Relaxed structures: Ta2MoN3

Films of Ta2MoN3 were cut with (010) or (110) faces. Each has the bulk's composition, and bare surfaces. Indices refer to the conventional cell of the ordered crystal (Pmc21). On the hexagonal axes of the simpler crystal in which Mo and Ta aren't told apart, (010) is of the type {10-10} and (110) is of the type {10-12}. The in-plane lattice was held at the bulk's, and all atoms relaxed.

Ta2MoN3 (Pmc21), relaxed in PBEsol:
{"group": "Pmc2_1", "cell": {"a": 2.876, "b": 8.89, "c": 5.173}, "sites": [["Mo", "2b", 0.5, 0.0816, 0.0063], ["N", "2a", 0, 0.0524, 0.3085], ["N", "2a", 0, 0.2478, 0.8901], ["N", "2a", 0, 0.4459, 0.2998], ["Ta", "2a", 0, 0.248, 0.4993], ["Ta", "2b", 0.5, 0.4155, 0.996]]}

The (010) surface of Ta2MoN3 (Pmc21), 8.9 Å film, relaxed in r2SCAN:
12
Lattice="5.2005 0 0 0 2.8915 0 0 0 20.923" pbc="T T F"
N 3.933 0 6.445
Ta 2.715 1.446 6.991
Ta 5.195 0 8.04
N 2 0 8.407
N 4.311 0 9.847
Mo 2.649 1.446 9.823
N 1.71 0 11.076
Mo 0.049 1.446 11.1
N 4.6 0 12.516
Ta 2.594 0 12.883
Ta 0.114 1.446 13.932
N 1.333 0 14.478

The (010) surface of Ta2MoN3 (Pmc21), 8.9 Å film, relaxed in PBEsol:
12
Lattice="5.1731 0 0 0 2.8757 0 0 0 20.923" pbc="T T F"
N 3.946 0 6.465
Ta 2.699 1.438 7.002
Ta 5.168 0 8.07
N 2.001 0 8.416
Mo 2.622 1.438 9.824
N 4.257 0 9.869
N 1.67 0 11.054
Mo 0.036 1.438 11.099
N 4.588 0 12.507
Ta 2.581 0 12.853
Ta 0.112 1.438 13.921
N 1.359 0 14.458

The (110) surface of Ta2MoN3 (Pmc21), 8.2 Å film, relaxed in r2SCAN:
36
Lattice="5.2005 0 0 0 9.3905 0 0 0 20.9234" pbc="T T F"
N 1.635 9.078 6.696
Ta 2.661 3.8 6.788
Ta 2.607 7.408 7.148
N 4.531 7.406 7.102
N 1.667 5.637 7.536
Mo 2.611 1.188 7.596
N 4.126 4.633 7.843
Mo 0.048 9.126 7.917
Ta 5.18 2.99 8.336
N 1.992 3.026 8.484
Ta 5.183 6.275 8.702
N 4.22 1.342 8.914
N 1.573 0.439 9.342
Ta 2.58 4.907 9.357
Ta 2.597 8.18 9.834
N 4.619 8.168 9.752
Mo 2.599 2.038 10.265
N 1.577 6.499 10.33
N 4.177 5.564 10.594
Mo 5.199 0.635 10.659
Ta 5.197 3.883 11.089
N 2.018 3.895 11.172
N 4.174 2.233 11.581
Ta 5.181 7.157 11.566
N 1.619 1.331 12.01
Ta 2.583 5.788 12.221
N 4.592 9.038 12.439
Ta 2.58 9.074 12.587
Mo 2.649 2.938 13.006
N 1.526 7.431 13.081
Mo 0.011 1.485 13.328
N 4.267 6.426 13.387
Ta 0.007 4.655 13.775
N 1.93 4.658 13.821
Ta 0.061 8.264 14.135
N 4.235 2.985 14.228

The (110) surface of Ta2MoN3 (Pmc21), 8.2 Å film, relaxed in PBEsol:
36
Lattice="5.1731 0 0 0 9.3435 0 0 0 20.9234" pbc="T T F"
N 1.622 9.039 6.713
Ta 2.641 3.809 6.798
N 4.515 7.375 7.119
Ta 2.593 7.371 7.165
N 1.655 5.593 7.542
Mo 2.589 1.181 7.62
N 4.112 4.616 7.845
Mo 0.043 9.083 7.94
Ta 5.15 2.97 8.361
N 1.986 3.007 8.494
Ta 5.163 6.241 8.719
N 4.183 1.323 8.925
N 1.557 0.447 9.339
Ta 2.576 4.88 9.362
Ta 2.584 8.144 9.834
N 4.607 8.13 9.752
Mo 2.58 2.03 10.266
N 1.573 6.461 10.33
N 4.159 5.542 10.594
Mo 5.167 0.63 10.657
Ta 5.171 3.859 11.089
N 2.02 3.873 11.171
N 4.143 2.212 11.584
Ta 5.162 7.123 11.561
N 1.597 1.337 11.999
Ta 2.576 5.762 12.205
N 4.573 8.996 12.429
Ta 2.564 9.033 12.562
Mo 2.629 2.92 12.984
N 1.526 7.387 13.079
Mo 0.003 1.479 13.303
N 4.242 6.41 13.381
Ta 0.007 4.632 13.758
N 1.928 4.628 13.805
Ta 0.054 8.194 14.126
N 4.209 2.964 14.211
